Relaxed structures: Al2ScInN4

A uniaxial stress strained Al2ScInN4 along [001]. Positive strain is tensile. Indices refer to the conventional cell of the ordered crystal (P2/m). The atoms and the rest of the lattice relaxed, so that the only stress is the imposed one.

Al2ScInN4 (P2/m), relaxed in SCAN (VASP):
{"group": "P2/m", "cell": {"a": 5.249, "b": 3.056, "c": 5.326, "beta": 109.2}, "sites": [["Al", "1f", 0, 0.5, 0.5], ["Al", "1g", 0.5, 0, 0.5], ["In", "1e", 0.5, 0.5, 0], ["N", "2m", 0.2378, 0, 0.7169], ["N", "2n", 0.2532, 0.5, 0.2739], ["Sc", "1a", 0, 0, 0]]}

Al2ScInN4 (P2/m), +0.8% uniaxial strain along [001], relaxed in r2SCAN (VASP):
{"group": "P2/m", "cell": {"a": 5.265, "b": 3.054, "c": 5.376, "beta": 109.55}, "sites": [["Al", "1f", 0, 0.5, 0.5], ["Al", "1g", 0.5, 0, 0.5], ["In", "1e", 0.5, 0.5, 0], ["N", "2m", 0.2375, 0, 0.7167], ["N", "2n", 0.2538, 0.5, 0.2738], ["Sc", "1a", 0, 0, 0]]}

Al2ScInN4 (P2/m), +0.8% uniaxial strain along [001], relaxed in PBEsol (VASP):
{"group": "P2/m", "cell": {"a": 5.252, "b": 3.051, "c": 5.367, "beta": 109.56}, "sites": [["Al", "1f", 0, 0.5, 0.5], ["Al", "1g", 0.5, 0, 0.5], ["In", "1e", 0.5, 0.5, 0], ["N", "2m", 0.2373, 0, 0.7167], ["N", "2n", 0.2526, 0.5, 0.2725], ["Sc", "1a", 0, 0, 0]]}

Al2ScInN4 (P2/m), +0.8% uniaxial strain along [001], relaxed in SCAN (VASP):
{"group": "P2/m", "cell": {"a": 5.255, "b": 3.049, "c": 5.369, "beta": 109.55}, "sites": [["Al", "1f", 0, 0.5, 0.5], ["Al", "1g", 0.5, 0, 0.5], ["In", "1e", 0.5, 0.5, 0], ["N", "2m", 0.2374, 0, 0.7166], ["N", "2n", 0.2536, 0.5, 0.2737], ["Sc", "1a", 0, 0, 0]]}

Al2ScInN4 (P2/m), +1.6% uniaxial strain along [001], relaxed in r2SCAN (VASP):
{"group": "P2/m", "cell": {"a": 5.274, "b": 3.046, "c": 5.418, "beta": 109.94}, "sites": [["Al", "1f", 0, 0.5, 0.5], ["Al", "1g", 0.5, 0, 0.5], ["In", "1e", 0.5, 0.5, 0], ["N", "2m", 0.237, 0, 0.7164], ["N", "2n", 0.2544, 0.5, 0.2736], ["Sc", "1a", 0, 0, 0]]}

Al2ScInN4 (P2/m), +1.6% uniaxial strain along [001], relaxed in PBEsol (VASP):
{"group": "P2/m", "cell": {"a": 5.26, "b": 3.044, "c": 5.409, "beta": 109.93}, "sites": [["Al", "1f", 0, 0.5, 0.5], ["Al", "1g", 0.5, 0, 0.5], ["In", "1e", 0.5, 0.5, 0], ["N", "2m", 0.237, 0, 0.7163], ["N", "2n", 0.253, 0.5, 0.2723], ["Sc", "1a", 0, 0, 0]]}

Al2ScInN4 (P2/m), +1.6% uniaxial strain along [001], relaxed in SCAN (VASP):
{"group": "P2/m", "cell": {"a": 5.262, "b": 3.042, "c": 5.411, "beta": 109.91}, "sites": [["Al", "1f", 0, 0.5, 0.5], ["Al", "1g", 0.5, 0, 0.5], ["In", "1e", 0.5, 0.5, 0], ["N", "2m", 0.237, 0, 0.7162], ["N", "2n", 0.254, 0.5, 0.2735], ["Sc", "1a", 0, 0, 0]]}

Al2ScInN4 (P2/m), +2.4% uniaxial strain along [001], relaxed in r2SCAN (VASP):
{"group": "P2/m", "cell": {"a": 5.285, "b": 3.039, "c": 5.461, "beta": 110.36}, "sites": [["Al", "1f", 0, 0.5, 0.5], ["Al", "1g", 0.5, 0, 0.5], ["In", "1e", 0.5, 0.5, 0], ["N", "2m", 0.2365, 0, 0.7161], ["N", "2n", 0.2549, 0.5, 0.2733], ["Sc", "1a", 0, 0, 0]]}

Al2ScInN4 (P2/m), +2.4% uniaxial strain along [001], relaxed in PBEsol (VASP):
{"group": "P2/m", "cell": {"a": 5.268, "b": 3.037, "c": 5.452, "beta": 110.33}, "sites": [["Al", "1f", 0, 0.5, 0.5], ["Al", "1g", 0.5, 0, 0.5], ["In", "1e", 0.5, 0.5, 0], ["N", "2m", 0.2366, 0, 0.716], ["N", "2n", 0.2535, 0.5, 0.272], ["Sc", "1a", 0, 0, 0]]}

Al2ScInN4 (P2/m), +2.4% uniaxial strain along [001], relaxed in SCAN (VASP):
{"group": "P2/m", "cell": {"a": 5.272, "b": 3.035, "c": 5.454, "beta": 110.31}, "sites": [["Al", "1f", 0, 0.5, 0.5], ["Al", "1g", 0.5, 0, 0.5], ["In", "1e", 0.5, 0.5, 0], ["N", "2m", 0.2366, 0, 0.7159], ["N", "2n", 0.2545, 0.5, 0.2733], ["Sc", "1a", 0, 0, 0]]}

Al2ScInN4 (P2/m), +2.4% uniaxial strain along [001], other dimensions held, relaxed in r2SCAN (VASP):
{"group": "P2/m", "cell": {"a": 5.272, "b": 3.062, "c": 5.461, "beta": 109.6}, "sites": [["Al", "1f", 0, 0.5, 0.5], ["Al", "1g", 0.5, 0, 0.5], ["In", "1e", 0.5, 0.5, 0], ["N", "2m", 0.2375, 0, 0.7159], ["N", "2n", 0.2538, 0.5, 0.273], ["Sc", "1a", 0, 0, 0]]}

Al2ScInN4 (P2/m), +2.4% uniaxial strain along [001], other dimensions held, relaxed in PBEsol (VASP):
{"group": "P2/m", "cell": {"a": 5.261, "b": 3.058, "c": 5.452, "beta": 109.64}, "sites": [["Al", "1f", 0, 0.5, 0.5], ["Al", "1g", 0.5, 0, 0.5], ["In", "1e", 0.5, 0.5, 0], ["N", "2m", 0.2373, 0, 0.7159], ["N", "2n", 0.2526, 0.5, 0.2716], ["Sc", "1a", 0, 0, 0]]}

Al2ScInN4 (P2/m), +2.4% uniaxial strain along [001], other dimensions held, relaxed in SCAN (VASP):
{"group": "P2/m", "cell": {"a": 5.263, "b": 3.056, "c": 5.454, "beta": 109.63}, "sites": [["Al", "1f", 0, 0.5, 0.5], ["Al", "1g", 0.5, 0, 0.5], ["In", "1e", 0.5, 0.5, 0], ["N", "2m", 0.2374, 0, 0.7158], ["N", "2n", 0.2534, 0.5, 0.2728], ["Sc", "1a", 0, 0, 0]]}
